Relaxed structures: Ba2In5Al3

In Ba2In5Al3, one Al atom in 9 (5-fold site) was replaced by Ga or Sn. All runs used one cell of 30 atoms, in which the atoms and the lattice relaxed.

Ba2In5Al3 (C222), relaxed in r2SCAN:
{"group": "C222", "cell": {"a": 6.84, "b": 6.852, "c": 11.762}, "sites": [["Al", "2d", 0, 0, 0.5], ["Al", "4k", 0.25, 0.25, 0.3789], ["Ba", "4k", 0.25, 0.25, 0.7397], ["In", "2a", 0, 0, 0], ["In", "2b", 0, 0.5, 0], ["In", "2c", 0, 0.5, 0.5], ["In", "4k", 0.25, 0.25, 0.1464]]}

Ba2In5Al3 (C222), relaxed in PBEsol:
{"group": "C222", "cell": {"a": 6.756, "b": 6.766, "c": 11.656}, "sites": [["Al", "2d", 0, 0, 0.5], ["Al", "4k", 0.25, 0.25, 0.3783], ["Ba", "4k", 0.25, 0.25, 0.7395], ["In", "2a", 0, 0, 0], ["In", "2b", 0, 0.5, 0], ["In", "2c", 0, 0.5, 0.5], ["In", "4k", 0.25, 0.25, 0.1469]]}

Ba2In5Al3 (C222), relaxed in HSE06:
{"group": "C222", "cell": {"a": 6.831, "b": 6.842, "c": 11.788}, "sites": [["Al", "2d", 0, 0, 0.5], ["Al", "4k", 0.25, 0.25, 0.3784], ["Ba", "4k", 0.25, 0.25, 0.7385], ["In", "2a", 0, 0, 0], ["In", "2b", 0, 0.5, 0], ["In", "2c", 0, 0.5, 0.5], ["In", "4k", 0.25, 0.25, 0.1467]]}

Ga substituting for Al (5-fold site) in Ba2In5Al3 (C222), 1 in 9, relaxed in r2SCAN:
30
Lattice="4.8432 4.8415 0 -9.6736 4.8287 0 0 0 11.7465" pbc="T T T"
In -4.835 4.833 0
In -2.413 7.254 0
In -7.256 4.833 1.719
In -2.413 4.833 1.719
In 2.424 4.839 1.723
Ba 0.002 2.419 3.041
Ba -4.838 2.415 3.063
Ba -4.831 7.251 3.063
Al -7.259 4.833 4.456
Al -2.41 4.833 4.456
Al 2.424 4.839 4.461
Al 0.002 0.037 5.886
In -2.397 2.418 5.877
In 2.401 2.419 5.877
Al -4.835 4.833 5.875
Al 0.002 4.8 5.886
In -2.413 7.254 5.876
Ga 0.002 2.419 7.316
Al 0.015 7.24 7.288
Al -4.842 7.267 7.288
Ba -7.258 4.837 8.683
Ba -2.411 4.829 8.683
Ba 2.424 4.839 8.679
In -4.841 2.418 10.02
In 0.002 2.419 10.027
In -4.828 7.248 10.02
In -2.424 2.414 11.741
In 0.006 4.843 11.742
In -7.246 7.251 11.741
In -4.832 9.664 11.742

Ga substituting for Al (5-fold site) in Ba2In5Al3 (C222), 1 in 9, relaxed in PBEsol:
30
Lattice="4.7811 4.7792 0 -9.5544 4.7714 0 0 0 11.643" pbc="T T T"
In -4.776 4.774 0
In -2.385 7.164 0
In -7.167 4.775 1.711
In -2.385 4.773 1.711
In 2.392 4.778 1.714
Ba -4.778 2.387 3.041
Ba 0.001 2.388 3.015
Ba -4.774 7.161 3.041
Al -7.17 4.775 4.409
Al -2.382 4.773 4.409
Al 2.392 4.778 4.414
Al 0.001 0.041 5.835
In -2.364 2.388 5.826
In 2.367 2.388 5.826
Al 0.001 4.736 5.835
Al -4.776 4.774 5.824
In -2.385 7.164 5.825
Al 0.014 7.147 7.227
Al -4.785 7.18 7.227
Ga 0.001 2.388 7.26
Ba -7.168 4.777 8.604
Ba -2.384 4.771 8.604
Ba 2.392 4.778 8.601
In -4.782 2.389 9.923
In 0.001 2.388 9.931
In -4.77 7.159 9.923
In -2.394 2.385 11.637
In 0.004 4.782 11.638
In -7.158 7.163 11.637
In -4.774 9.545 11.638

Ga substituting for Al (5-fold site) in Ba2In5Al3 (C222), 1 in 9, relaxed in HSE06:
30
Lattice="4.8371 4.8365 0 -9.6622 4.8244 0 0 0 11.7764" pbc="T T T"
In -4.829 4.828 0
In -2.411 7.247 0
In -7.247 4.828 1.728
In -2.411 4.829 1.728
In 2.421 4.834 1.73
Ba -4.832 2.413 3.084
Ba 0.002 2.416 3.065
Ba -4.826 7.244 3.084
Al -7.249 4.828 4.46
Al -2.409 4.829 4.46
Al 2.421 4.834 4.464
Al 0.002 0.031 5.898
In -2.395 2.416 5.891
In 2.399 2.416 5.891
Al -4.829 4.828 5.89
Al 0.002 4.802 5.898
In -2.411 7.247 5.891
Ga 0.002 2.416 7.341
Al 0.016 7.234 7.312
Al -4.837 7.26 7.312
Ba -7.248 4.83 8.692
Ba -2.411 4.827 8.692
Ba 2.421 4.834 8.69
In -4.835 2.415 10.041
In -4.823 7.242 10.041
In 0.002 2.416 10.05
In -2.421 2.413 11.772
In 0.005 4.838 11.773
In -7.238 7.244 11.772
In -4.826 9.655 11.773

Sn substituting for Al (5-fold site) in Ba2In5Al3 (C222), 1 in 9, relaxed in r2SCAN:
30
Lattice="4.9049 4.8925 0 -9.7609 4.8436 0 0 0 11.7241" pbc="T T T"
In -2.469 2.423 0.015
In -4.872 4.86 0
In 0.021 4.907 0.022
In -7.275 7.297 0.015
In -4.86 9.705 0.022
In -7.32 4.858 1.704
In -2.424 4.861 1.704
In 2.461 4.884 1.726
Ba -4.903 2.438 2.996
Ba -4.842 7.282 2.996
Ba 0.008 2.438 3.094
Al -7.309 4.835 4.435
Al -2.436 4.884 4.435
Al 2.461 4.884 4.46
In -2.569 2.451 5.806
Al -0.005 4.978 5.818
In -7.175 7.269 5.806
Al -4.835 9.634 5.818
Al -4.872 4.86 5.859
In -2.42 7.306 5.858
Al -4.916 2.442 7.303
Sn 0.008 2.438 7.272
Al -4.828 7.278 7.303
Ba -7.309 4.852 8.69
Ba -2.436 4.868 8.69
Ba 2.461 4.884 8.663
In -4.888 2.425 10.02
In -4.856 7.294 10.02
In 0.008 2.438 10.144
In -2.42 7.306 11.721

Sn substituting for Al (5-fold site) in Ba2In5Al3 (C222), 1 in 9, relaxed in PBEsol:
30
Lattice="4.8463 4.8297 0 -9.6503 4.7875 0 0 0 11.6178" pbc="T T T"
In -2.438 2.392 0.014
In -4.818 4.802 0.004
In 0.019 4.842 0.024
In -7.198 7.211 0.014
In -4.809 9.591 0.024
In -7.238 4.802 1.695
In -2.398 4.801 1.695
In 2.43 4.823 1.72
Ba -4.847 2.408 2.972
Ba -4.789 7.195 2.972
Ba 0.007 2.408 3.072
Al -7.225 4.778 4.389
Al -2.411 4.825 4.389
Al 2.43 4.823 4.419
In -2.544 2.422 5.754
Al -4.818 4.802 5.804
Al -0.008 4.919 5.763
In -7.092 7.181 5.754
In -2.395 7.216 5.804
Al -4.782 9.514 5.763
Al -4.864 2.417 7.246
Sn 0.007 2.408 7.2
Al -4.773 7.187 7.246
Ba -7.225 4.794 8.606
Ba -2.411 4.809 8.606
Ba 2.43 4.823 8.579
In -4.804 7.207 9.927
In 0.014 7.226 9.927
In 0.007 2.408 10.037
In -2.395 7.216 11.616

Sn substituting for Al (5-fold site) in Ba2In5Al3 (C222), 1 in 9, relaxed in HSE06:
30
Lattice="4.8993 4.885 0 -9.7522 4.8385 0 0 0 11.7494" pbc="T T T"
In -2.464 2.42 0.013
In -4.868 4.854 0.002
In 0.02 4.898 0.022
In -7.272 7.288 0.013
In -4.858 9.695 0.022
In -7.314 4.854 1.711
In -2.422 4.854 1.711
In 2.457 4.877 1.735
Ba -4.898 2.435 3.015
Ba -4.839 7.273 3.015
Ba 0.008 2.435 3.111
Al -7.302 4.83 4.438
Al -2.435 4.878 4.438
Al 2.457 4.877 4.466
In -2.559 2.449 5.821
Al -0.007 4.967 5.83
In -7.178 7.259 5.821
Al -4.83 9.626 5.83
Al -4.868 4.854 5.871
In -2.419 7.297 5.871
Al -4.908 2.437 7.325
Sn 0.008 2.435 7.292
Al -4.828 7.271 7.325
Ba -7.299 4.843 8.698
Ba -2.437 4.865 8.698
Ba 2.457 4.877 8.671
In -4.854 7.286 10.039
In 0.016 7.307 10.039
In 0.008 2.435 10.153
In -2.419 7.297 11.747
